Relaxed structures: Pt3PdGeSi3

One point defect at a time was put into Pt3PdGeSi3: Si vacancy (next to 2 Pd, 4 Pt and 2 Si); Ge vacancy; Pt vacancy (next to 1 Ge, 2 Pd, 2 Pt and 5 Si). The perfect cell has 32 atoms. Its lattice was held, and the atoms relaxed.

Pt3PdGeSi3 (Pm), relaxed in r2SCAN (VASP):
{"group": "Pm", "cell": {"a": 5.651, "b": 3.599, "c": 6.046, "beta": 90.38}, "sites": [["Ge", "1b", 0.3202, 0.5, 0.9175], ["Pd", "1b", 0.5051, 0.5, 0.3059], ["Pt", "1a", 0.5031, 0, 0.6791], ["Pt", "1a", 0.9918, 0, 0.8045], ["Pt", "1b", 0.9993, 0.5, 0.2069], ["Si", "1a", 0.1773, 0, 0.4224], ["Si", "1a", 0.6864, 0, 0.0814], ["Si", "1b", 0.8169, 0.5, 0.5824]]}

Pt3PdGeSi3 (Pm), relaxed in PBEsol (VASP):
{"group": "Pm", "cell": {"a": 5.616, "b": 3.592, "c": 6.002, "beta": 90.32}, "sites": [["Ge", "1b", 0.3218, 0.5, 0.9164], ["Pd", "1b", 0.5006, 0.5, 0.3085], ["Pt", "1a", 0.5065, 0, 0.6781], ["Pt", "1a", 0.9948, 0, 0.8062], ["Pt", "1b", 0.9956, 0.5, 0.2034], ["Si", "1a", 0.1776, 0, 0.4199], ["Si", "1a", 0.685, 0, 0.0842], ["Si", "1b", 0.8181, 0.5, 0.5833]]}

A neutral Si vacancy (next to 2 Pd, 4 Pt and 2 Si) in Pt3PdGeSi3 (Pm), 32-atom cell, relaxed in r2SCAN (VASP):
31
Lattice="-5.631 0 -6.0277 5.6703 0 -6.0651 5.6507 -7.1972 -0.0187" pbc="T T T"
Pd 2.884 -1.844 -10.25
Pd 2.878 -5.396 -10.246
Si 1.042 -3.525 -9.556
Si 4.732 -5.482 -8.65
Si 4.636 -1.796 -8.585
Si -0.919 -1.715 -8.632
Pt 2.852 -3.58 -7.964
Pt -2.781 0 -7.971
Pt 2.911 0 -7.889
Pt -0.034 -3.566 -7.268
Pt 5.617 -3.631 -7.287
Pt -0.076 0 -7.175
Ge 7.438 -5.434 -6.594
Ge 1.787 -1.763 -6.575
Ge 1.835 -5.404 -6.514
Si 3.919 -3.589 -5.563
Si 3.941 0 -5.563
Si -1.732 -3.608 -5.544
Si -1.775 0 -5.479
Pt -0.071 -5.363 -4.867
Pt 5.58 -1.834 -4.886
Pt 5.676 -5.365 -4.796
Pt 0.025 -1.832 -4.778
Pd 2.864 -5.353 -4.204
Pd 2.858 -1.801 -4.2
Si 1.022 -3.672 -3.509
Si 1.018 0 -3.496
Si 4.616 -5.401 -2.539
Pt 2.833 -3.617 -1.918
Pt 0.01 0 -1.186
Ge 1.815 -1.793 -0.467

A neutral Si vacancy (next to 2 Pd, 4 Pt and 2 Si) in Pt3PdGeSi3 (Pm), 32-atom cell, relaxed in PBEsol (VASP):
31
Lattice="-5.5989 0 -5.9864 5.6324 0 -6.0184 5.6157 -7.184 -0.016" pbc="T T T"
Pd 2.835 -5.386 -10.161
Pd 2.842 -1.837 -10.161
Si 1.034 -3.522 -9.499
Si 4.698 -5.471 -8.574
Si -0.918 -1.713 -8.558
Si 4.606 -1.792 -8.515
Pt 2.855 -3.584 -7.914
Pt -2.755 0 -7.918
Pt 2.892 0 -7.864
Pt -0.017 -3.565 -7.202
Pt 5.598 -3.619 -7.218
Pt -0.065 0 -7.11
Ge 7.401 -5.423 -6.555
Ge 1.824 -5.394 -6.471
Ge 1.785 -1.761 -6.539
Si -1.732 -3.601 -5.49
Si 3.884 -3.583 -5.506
Si 3.895 0 -5.514
Si -1.769 0 -5.418
Pt 5.534 -1.817 -4.853
Pt -0.082 -5.367 -4.837
Pt 5.623 -5.352 -4.778
Pt 0.007 -1.832 -4.762
Pd 2.825 -5.347 -4.158
Pd 2.818 -1.798 -4.158
Si 1.017 -3.662 -3.496
Si 1.013 0 -3.487
Si 4.59 -5.392 -2.513
Pt 2.838 -3.6 -1.912
Pt 0.017 0 -1.171
Ge 1.808 -1.79 -0.469

A neutral Ge vacancy in Pt3PdGeSi3 (Pm), 32-atom cell, relaxed in r2SCAN (VASP):
31
Lattice="-5.631 0 -6.0277 5.6703 0 -6.0651 5.6507 -7.1972 -0.0187" pbc="T T T"
Pd 2.903 -1.793 -10.274
Pd 2.908 -5.398 -10.231
Si 1.077 -3.619 -9.582
Si 6.678 -7.18 -9.522
Si 4.666 -5.398 -8.552
Si -1.02 -1.799 -8.56
Si 4.63 -1.8 -8.579
Pt 8.553 -7.133 -8.003
Pt 2.851 -3.56 -7.966
Pt -2.799 -0.038 -7.948
Pt 5.645 -3.588 -7.257
Pt -0.024 -3.588 -7.224
Pt -0.006 -0.01 -7.238
Ge 1.816 -5.398 -6.554
Ge 1.826 -1.722 -6.56
Si 9.452 -7.121 -5.652
Si 3.926 -7.18 -5.567
Si -1.849 -3.675 -5.614
Si 3.926 -3.616 -5.567
Pt -0.007 -5.398 -4.796
Pt 5.661 -5.398 -4.782
Pt 0.021 -1.79 -4.775
Pt 5.672 -1.809 -4.793
Pd 2.831 -5.398 -4.219
Pd 2.883 -1.806 -4.228
Si 6.708 -7.176 -3.554
Si 1.008 -3.616 -3.456
Si 4.616 -5.398 -2.545
Pt 2.883 -3.663 -1.938
Pt -0.044 -0.01 -1.177
Ge 1.806 -1.876 -0.514

A neutral Ge vacancy in Pt3PdGeSi3 (Pm), 32-atom cell, relaxed in PBEsol (VASP):
31
Lattice="-5.5989 0 -5.9864 5.6324 0 -6.0184 5.6157 -7.184 -0.016" pbc="T T T"
Pd 2.852 -1.774 -10.175
Pd 2.863 -5.388 -10.136
Si 6.638 -7.166 -9.464
Si 1.066 -3.608 -9.529
Si 4.634 -5.388 -8.484
Si -1.016 -1.797 -8.49
Si 4.6 -1.795 -8.506
Pt 8.502 -7.094 -7.93
Pt 2.849 -3.552 -7.913
Pt -2.767 -0.04 -7.897
Pt -0.014 -3.579 -7.166
Pt 5.627 -3.59 -7.194
Pt 0.011 -0.002 -7.178
Ge 1.808 -5.388 -6.517
Ge 1.821 -1.722 -6.519
Si 9.388 -7.111 -5.583
Si -1.843 -3.665 -5.551
Si 3.896 -7.166 -5.513
Si 3.896 -3.61 -5.513
Pt -0.026 -5.388 -4.783
Pt 5.622 -5.388 -4.783
Pt -0.006 -1.795 -4.765
Pt 5.61 -1.797 -4.781
Pd 2.795 -5.388 -4.178
Pd 2.836 -1.818 -4.172
Si 6.665 -7.168 -3.543
Si 1.006 -3.61 -3.446
Si 4.605 -5.388 -2.53
Pt 2.869 -3.682 -1.911
Pt -0.03 -0.013 -1.163
Ge 1.804 -1.87 -0.517

A neutral Pt vacancy (next to 1 Ge, 2 Pd, 2 Pt and 5 Si) in Pt3PdGeSi3 (Pm), 32-atom cell, relaxed in r2SCAN (VASP):
31
Lattice="-5.631 0 -6.0277 5.6703 0 -6.0651 5.6507 -7.1972 -0.0187" pbc="T T T"
Pd 3.001 -5.398 -10.293
Pd 2.905 -1.837 -10.274
Si 1.026 -3.539 -9.572
Si 6.654 -6.991 -9.55
Si 4.786 -5.398 -8.693
Si -1.014 -1.77 -8.565
Si 4.636 -1.828 -8.583
Pt 2.858 -7.141 -7.997
Pt 2.858 -3.655 -7.997
Pt 2.861 -0.001 -7.995
Pt -0.025 -3.62 -7.26
Pt 5.618 -3.565 -7.173
Pt -0.032 -0.034 -7.154
Ge 1.836 -1.822 -6.565
Ge 1.674 -5.398 -6.465
Ge 7.472 -5.398 -6.544
Si 9.591 -7.166 -5.575
Si 3.879 -3.588 -5.569
Si -1.771 -0.01 -5.55
Si -1.71 -3.63 -5.537
Pt 5.659 -5.398 -4.787
Pt 0.034 -1.991 -4.77
Pt 5.685 -1.608 -4.788
Pd 2.804 -5.398 -4.222
Pd 2.885 -1.761 -4.228
Si 0.983 -3.804 -3.485
Si 1.006 -0.06 -3.526
Si 4.627 -5.398 -2.554
Pt 2.842 -3.598 -1.948
Pt 5.606 -7.176 -1.232
Ge 1.816 -1.777 -0.519

A neutral Pt vacancy (next to 1 Ge, 2 Pd, 2 Pt and 5 Si) in Pt3PdGeSi3 (Pm), 32-atom cell, relaxed in PBEsol (VASP):
31
Lattice="-5.5989 0 -5.9864 5.6324 0 -6.0184 5.6157 -7.184 -0.016" pbc="T T T"
Pd 2.939 -5.388 -10.205
Pd 2.856 -1.834 -10.18
Si 6.607 -6.989 -9.504
Si 1.021 -3.54 -9.514
Si 4.742 -5.388 -8.623
Si -1.013 -1.759 -8.499
Si 4.603 -1.833 -8.515
Pt 2.855 -7.109 -7.937
Pt 2.855 -3.667 -7.937
Pt 2.857 -0.005 -7.947
Pt -0.014 -3.601 -7.199
Pt 5.6 -3.561 -7.113
Pt -0.016 -0.031 -7.097
Ge 7.43 -5.388 -6.512
Ge 1.835 -1.82 -6.527
Ge 1.643 -5.388 -6.396
Si 9.52 -7.149 -5.519
Si -1.711 -3.627 -5.487
Si 3.853 -3.581 -5.506
Si -1.763 -0.011 -5.49
Pt 5.61 -5.388 -4.767
Pt 0.012 -1.961 -4.757
Pt 5.627 -1.631 -4.773
Pd 2.784 -5.388 -4.172
Pd 2.839 -1.758 -4.178
Si 0.974 -3.787 -3.485
Si 1.004 -0.052 -3.511
Si 4.605 -5.388 -2.52
Pt 2.84 -3.587 -1.945
Pt 5.585 -7.175 -1.212
Ge 1.818 -1.772 -0.524
